Relaxed structures: ZrSi2

The crystal structure of ZrSi2 was changed from Cmcm to MoSi2 type, Fddd or fluorite. The composition was held, and the atoms and the lattice relaxed within each structure's symmetry.

ZrSi2 (I4/mmm), relaxed in r2SCAN:
{"group": "I4/mmm", "cell": {"a": 3.269, "c": 9.198}, "sites": [["Si", "4e", 0, 0, 0.3097], ["Zr", "2a", 0, 0, 0]]}

ZrSi2 (Fddd), relaxed in r2SCAN:
{"group": "Fddd", "origin": 2, "cell": {"a": 5.108, "b": 8.702, "c": 8.956}, "sites": [["Si", "16f", 0.125, 0.2782, 0.125], ["Zr", "8b", 0.125, 0.125, 0.625]]}

ZrSi2 (Fm-3m), unstable to distortion according to a learned potential, relaxed in r2SCAN:
{"group": "Fm-3m", "cell": {"a": 6.289}, "sites": [["Si", "8c", 0.25, 0.25, 0.25], ["Zr", "4a", 0, 0, 0]]}

ZrSi2 (Fm-3m), unstable to distortion according to a learned potential, relaxed in PBE:
{"group": "Fm-3m", "cell": {"a": 6.299}, "sites": [["Si", "8c", 0.25, 0.25, 0.25], ["Zr", "4a", 0, 0, 0]]}
